Relaxed structures: NaScSTe

Films of NaScSTe with (11-20) faces were cut to different thicknesses. Each has the bulk's composition, and bare surfaces. Indices refer to the conventional cell of the ordered crystal (R3m). The in-plane lattice was held at the bulk's, and all atoms relaxed.

The (11-20) surface of NaScSTe (R3m), 6.0 Å film, relaxed in PBE (GPAW):
12
Lattice="7.509 -0.001 0 -2.1032 6.5555 0 0 0 16.9802" pbc="T T F"
Te 3.241 0.055 6.119
Na 4.485 4.763 6.297
S -0.715 3.239 6.633
Sc 1.153 1.701 6.833
S 0.179 0.053 8.49
Na 5.148 1.53 8.49
Te 2.618 3.516 8.49
Sc 0.053 4.88 8.49
Sc 1.153 1.701 10.147
S -0.715 3.239 10.347
Na 4.485 4.763 10.683
Te 3.241 0.055 10.861
